Trigonal Cd8SSe4Te3 from first principles

The starting structure is that of CdSe (P6_3mc), with 1/8 of the Se replaced by S and 3/8 of the Se replaced by Te in one ordered arrangement.

The geometry is from PBE (VASP, 450 eV cutoff) under symmetry constraints. Single-point runs followed with the hybrid HSE06 (VASP). Values from the machine-learned potential PET-OMAD-S follow a separate relaxation.

Computing times, on virtual CPUs of a shared server
Method | k-points | One run
PBE (VASP) | 7×7×1 | not given
rSCAN (GPAW) | 7×7×1 | 6.1 min on 8 CPUs
HSE06 (VASP) | 4×4×1 | not given
PET-OMAD-S | n/a | under 1 s on 1 CPU
One run is the wall time to compute the 16-atom cell from scratch, at fixed geometry with those k-points, plus any analysis of its bands, orbitals and charges, which differs between methods.

Spin-orbit coupling is left out of the properties listed below, though the crystal holds Te. The formation energy's elemental references include the S8 molecule.

The crystal is trigonal, P3m1 (No. 156), with a = 4.473 Å, c = 29.246 Å. Its sites are S 1b (1/3, 2/3, 0.5990); Se 1c (2/3, 1/3, 0.2260), 1b (1/3, 2/3, 0.3466), 1c (2/3, 1/3, 0.7141), 1b (1/3, 2/3, 0.8344); Cd 1c (2/3, 1/3, 0.1343), 1b (1/3, 2/3, 0.2545), 1c (2/3, 1/3, 0.3752), 1b (1/3, 2/3, 0.5112), 1c (2/3, 1/3, 0.6220), 1b (1/3, 2/3, 0.7422), 1c (2/3, 1/3, 0.8629), 1b (1/3, 2/3, 0.9989); Te 1b (1/3, 2/3, 0.0963), 1c (2/3, 1/3, 0.4732), 1c (2/3, 1/3, 0.9610).

At 0 K, PET-OMAD-S finds no imaginary vibration in a supercell of 64 atoms.

Property | Method and value
Band gap (eV) | PBE gives 0.03, HSE06 gives 0.82
Formation energy (eV/atom) | PBE gives −0.538, PET-OMAD-S gives −0.481
Volume per atom (Å³) | PBE gives 31.67, PET-OMAD-S gives 29.90
Bulk modulus (GPa) | PET-OMAD-S gives 47

The PBE gap is so narrow that the bands may be crossed or inverted. The hybrid HSE06@PBE in the program GPAW has no result, as it needs a gap in the underlying bands, and they have none.